Computed properties of LaYAl2O6 (P4/mmm)

The starting structure is that of LaAlO3 (Pm-3m), with 1/2 of the La replaced by Y in one ordered arrangement.

How was it computed?
Structure relaxed by PBEsol in a DFT program. Also run on that structure: the hybrid HSEsol. Relaxed separately: the machine-learned potential MACE-MPA-0 and r2SCAN.

Computing times, on virtual CPUs of a shared Intel Xeon (Granite Rapids) server
Method | k-points | One run
PBEsol | 7×7×3 | 15 s on 1 CPU
r2SCAN | 7×7×3 | 11 s on 1 CPU
HSEsol | 4×4×2 | 46 s on 1 CPU
MACE-MPA-0 | n/a | under 1 s on 1 CPU
One run is the wall time to compute the 10-atom cell from scratch, at fixed geometry with those k-points, plus any analysis of its bands, orbitals and charges, which differs between methods.

A machine-learned potential finds that this structure, once disturbed, distorts and gains at least 53 meV per atom.

Where are the atoms?
The crystal is tetragonal (P4/mmm). Its primitive cell in extended XYZ format, in Å:
10
Lattice="3.725 0 0 0 3.725 0 0 0 7.446" pbc="T T T"
O 1.863 0 5.637
O 0 1.863 5.637
O 0 0 0
O 1.863 0 1.809
O 0 1.863 1.809
O 0 0 3.723
Al 0 0 5.62
Al 0 0 1.826
Y 1.863 1.863 0
La 1.863 1.863 3.723

Al has 6 O at 1.83 to 1.90 Å.

What does the calculation predict?
Property | PBEsol | HSEsol | MACE-MPA-0 | r2SCAN
Band gap (eV) | 3.10 | 4.52 | n/a | 3.69
Formation energy (eV/atom) | −3.345 | n/a | −3.397 | −3.569
Volume per atom (Å³) | 10.33 | n/a | 10.69 | 10.42
Bulk modulus (GPa) | 210 | n/a | 194 | 216
Harmonic-mean electron mass (m_e) | 0.495 | n/a | n/a | 0.518
Shear modulus (GPa) | 141 | n/a | 123 | 146

In PBEsol the gap is indirect; the valence edge is mainly O p; the conduction edge is mainly Y d and La d.

What is known of its stability?
At 0 K, PBEsol finds it unstable, with imaginary vibration at the zone centre (down to 79i cm⁻¹).